Crystal record: Ba3Zn3AsPTeO14 (P3)

This crystal was derived from Ba3Zn3P2TeO14 (P321) by replacing 50% of the P by As in an ordered pattern.

PBE: plane-wave DFT (VASP), gave the structure
HSE06@PBE: hybrid DFT (GPAW), at the PBE geometry
MACE-MPA-0: machine-learned potential, relaxed for itself

Computing times, on virtual CPUs of a shared server
Method | k-points | One run
PBE (VASP) | 3×3×4 | not given
HSE06@PBE (GPAW) | 2×2×2 | 3.9 min on 6 CPUs
MACE-MPA-0 | n/a | under 1 s on 1 CPU
One run is the wall time to compute the 23-atom cell from scratch, at fixed geometry with those k-points, plus any analysis of its bands, orbitals and charges, which differs between methods.

Spin-orbit coupling is left out of the properties listed below, though the crystal holds Te. The formation energy's elemental references include orthorhombic P.

data_Ba3Zn3AsPTeO14
_symmetry_space_group_name_H-M 'P3'
_symmetry_Int_Tables_number 143
_cell_length_a 8.712
_cell_length_b 8.712
_cell_length_c 5.377
_cell_angle_alpha 90
_cell_angle_beta 90
_cell_angle_gamma 120
loop_
_atom_site_label
_atom_site_fract_x
_atom_site_fract_y
_atom_site_fract_z
O1 0.3333 0.6667 0.7868
O2 0.6667 0.3333 0.2508
O3 0.2137 0.1199 0.2062
O4 0.1156 0.2135 0.7903
O5 0.1679 0.4707 0.3428
O6 0.4831 0.192 0.6481
As1 0.3333 0.6667 0.4686
P1 0.6667 0.3333 0.5377
Zn1 0.2359 0.0075 0.5015
Te1 0 0 0.9993
Ba1 0.5713 0.0045 0.9967

At 0 K, MACE-MPA-0 finds no imaginary vibration in a supercell of 46 atoms.

Property | Method and value
Band gap (eV) | PBE gives 2.59, HSE06@PBE gives 4.41
Formation energy (eV/atom) | PBE gives −2.040, MACE-MPA-0 gives −2.196
Volume per atom (Å³) | PBE gives 15.37, MACE-MPA-0 gives 15.37
Bulk modulus (GPa) | MACE-MPA-0 gives 75
Harmonic-mean electron mass (m_e) | PBE gives 0.459

In PBE the gap is indirect; the valence edge is mainly O p.